Relaxed structures: InSe

In InSe, one Se atom in 16 was replaced by S or As. All runs used one cell of 32 atoms, in which the atoms and the lattice relaxed.

S substituting for Se in InSe (P63/mmc), 1 in 16, relaxed in r2SCAN+D3(BJ):
{"group": "P3m1", "cell": {"a": 8.025, "c": 16.918}, "sites": [["In", "1a", 0, 0, 0.168], ["In", "1a", 0, 0, 0.3327], ["In", "1c", "2/3", "1/3", 0.6671], ["In", "1c", "2/3", "1/3", 0.8316], ["In", "3d", 0.0002, 0.5001, 0.1682], ["In", "3d", 0.0004, 0.5002, 0.3328], ["In", "3d", 0.1648, 0.3295, 0.6663], ["In", "3d", 0.1663, 0.3325, 0.8311], ["S", "1a", 0, 0, 0.6009], ["Se", "1a", 0, 0, 0.9067], ["Se", "1c", "2/3", "1/3", 0.0934], ["Se", "1c", "2/3", "1/3", 0.4073], ["Se", "3d", 0.0006, 0.5003, 0.906], ["Se", "3d", 0.1664, 0.3329, 0.4078], ["Se", "3d", 0.1667, 0.3334, 0.0931], ["Se", "3d", 0.5001, 0.0003, 0.592]]}

S substituting for Se in InSe (P63/mmc), 1 in 16, relaxed in PBE+D3(BJ):
{"group": "P3m1", "cell": {"a": 8.048, "c": 16.732}, "sites": [["In", "1a", 0, 0, 0.167], ["In", "1a", 0, 0, 0.3339], ["In", "1c", "2/3", "1/3", 0.6662], ["In", "1c", "2/3", "1/3", 0.833], ["In", "3d", 0.0003, 0.5002, 0.167], ["In", "3d", 0.0005, 0.5003, 0.3339], ["In", "3d", 0.1647, 0.3294, 0.6651], ["In", "3d", 0.1662, 0.3324, 0.8322], ["S", "1a", 0, 0, 0.5978], ["Se", "1a", 0, 0, 0.9101], ["Se", "1c", "2/3", "1/3", 0.09], ["Se", "1c", "2/3", "1/3", 0.4105], ["Se", "3d", 0.0007, 0.5004, 0.9094], ["Se", "3d", 0.1665, 0.333, 0.4112], ["Se", "3d", 0.1666, 0.3333, 0.0897], ["Se", "3d", 0.5002, 0.0003, 0.5888]]}

As substituting for Se in InSe (P63/mmc), 1 in 16, spin-polarized, relaxed in r2SCAN+D3(BJ):
{"group": "P3m1", "cell": {"a": 8.099, "c": 16.659}, "sites": [["As", "1a", 0, 0, 0.5872], ["In", "1a", 0, 0, 0.1671], ["In", "1a", 0, 0, 0.3343], ["In", "1c", "2/3", "1/3", 0.6658], ["In", "1c", "2/3", "1/3", 0.833], ["In", "3d", 0.0002, 0.5001, 0.1674], ["In", "3d", 0.0003, 0.5001, 0.335], ["In", "3d", 0.1604, 0.3207, 0.6633], ["In", "3d", 0.1673, 0.3346, 0.8315], ["Se", "1a", 0, 0, 0.9061], ["Se", "1c", "2/3", "1/3", 0.0929], ["Se", "1c", "2/3", "1/3", 0.4092], ["Se", "3d", 0.0002, 0.5001, 0.9075], ["Se", "3d", 0.0014, 0.5007, 0.5947], ["Se", "3d", 0.1662, 0.3324, 0.4093], ["Se", "3d", 0.1667, 0.3334, 0.0927]]}

As substituting for Se in InSe (P63/mmc), 1 in 16, spin-polarized, relaxed in PBE+D3(BJ):
{"group": "P3m1", "cell": {"a": 8.121, "c": 16.492}, "sites": [["As", "1a", 0, 0, 0.5818], ["In", "1a", 0, 0, 0.1657], ["In", "1a", 0, 0, 0.335], ["In", "1c", "2/3", "1/3", 0.6649], ["In", "1c", "2/3", "1/3", 0.8343], ["In", "3d", 0.0002, 0.5001, 0.1664], ["In", "3d", 0.0003, 0.5002, 0.3363], ["In", "3d", 0.1593, 0.3185, 0.6621], ["In", "3d", 0.1671, 0.3343, 0.8324], ["Se", "1a", 0, 0, 0.9096], ["Se", "1c", "2/3", "1/3", 0.0897], ["Se", "1c", "2/3", "1/3", 0.4126], ["Se", "3d", 0.0004, 0.5002, 0.9107], ["Se", "3d", 0.0017, 0.5009, 0.592], ["Se", "3d", 0.1659, 0.3319, 0.4127], ["Se", "3d", 0.1668, 0.3336, 0.0894]]}
